Relaxed structures: TaSnPtS6

In TaSnPtS6, every Ta atom was replaced by Mo or W. Each began in the structure of TaSnPtS6, and the atoms and the lattice relaxed within its symmetry.

TaSnPtS6 (Cm), relaxed in BEEF-vdW (VASP):
{"group": "Cm", "cell": {"a": 19.147, "b": 3.576, "c": 6.162, "beta": 91.37}, "sites": [["Pt", "2a", 0.1651, 0.5, 0.0004], ["S", "2a", 0.0591, 0.5, 0.7703], ["S", "2a", 0.1135, 0, 0.2122], ["S", "2a", 0.2121, 0, 0.7864], ["S", "2a", 0.2672, 0.5, 0.2375], ["S", "2a", 0.3968, 0.5, 0.7655], ["S", "2a", 0.4543, 0, 0.2283], ["Sn", "2a", 0.3306, 0, 0.0115], ["Ta", "2a", 0.0013, 0, 0.9878]]}

MoSnPtS6 (Cm), unstable to distortion according to a learned potential, relaxed in rVV10 (our DFT code):
{"group": "Cm", "cell": {"a": 19.514, "b": 3.565, "c": 5.457, "beta": 91.88}, "sites": [["Mo", "2a", 0.4988, 0.5, 0.9598], ["Pt", "2a", 0.1652, 0.5, 0.008], ["S", "2a", 0.0614, 0.5, 0.7456], ["S", "2a", 0.1097, 0, 0.2331], ["S", "2a", 0.2135, 0, 0.768], ["S", "2a", 0.2663, 0.5, 0.2824], ["S", "2a", 0.3996, 0.5, 0.7342], ["S", "2a", 0.4558, 0, 0.2377], ["Sn", "2a", 0.3297, 0, 0.0314]]}

WSnPtS6 (Cm), unstable to distortion according to a learned potential, relaxed in rVV10 (our DFT code):
{"group": "Cm", "cell": {"a": 19.761, "b": 3.558, "c": 5.481, "beta": 92.44}, "sites": [["Pt", "2a", 0.1643, 0.5, 0.0062], ["S", "2a", 0.0601, 0.5, 0.7496], ["S", "2a", 0.1102, 0, 0.2311], ["S", "2a", 0.2113, 0, 0.7657], ["S", "2a", 0.2651, 0.5, 0.2799], ["S", "2a", 0.4045, 0.5, 0.7298], ["S", "2a", 0.4574, 0, 0.2388], ["Sn", "2a", 0.3275, 0, 0.029], ["W", "2a", 0.4994, 0.5, 0.97]]}

WSnPtS6 (Cm), unstable to distortion according to a learned potential, relaxed in BEEF-vdW (VASP):
{"group": "Cm", "cell": {"a": 19.388, "b": 3.538, "c": 6.084, "beta": 92.38}, "sites": [["Pt", "2a", 0.3353, 0, 0.9947], ["S", "2a", 0.0425, 0.5, 0.7846], ["S", "2a", 0.0995, 0, 0.2365], ["S", "2a", 0.2341, 0, 0.7491], ["S", "2a", 0.2874, 0.5, 0.2106], ["S", "2a", 0.3895, 0.5, 0.7922], ["S", "2a", 0.44, 0, 0.2287], ["Sn", "2a", 0.1714, 0.5, 0.9724], ["W", "2a", 0.0003, 0, 0.0312]]}
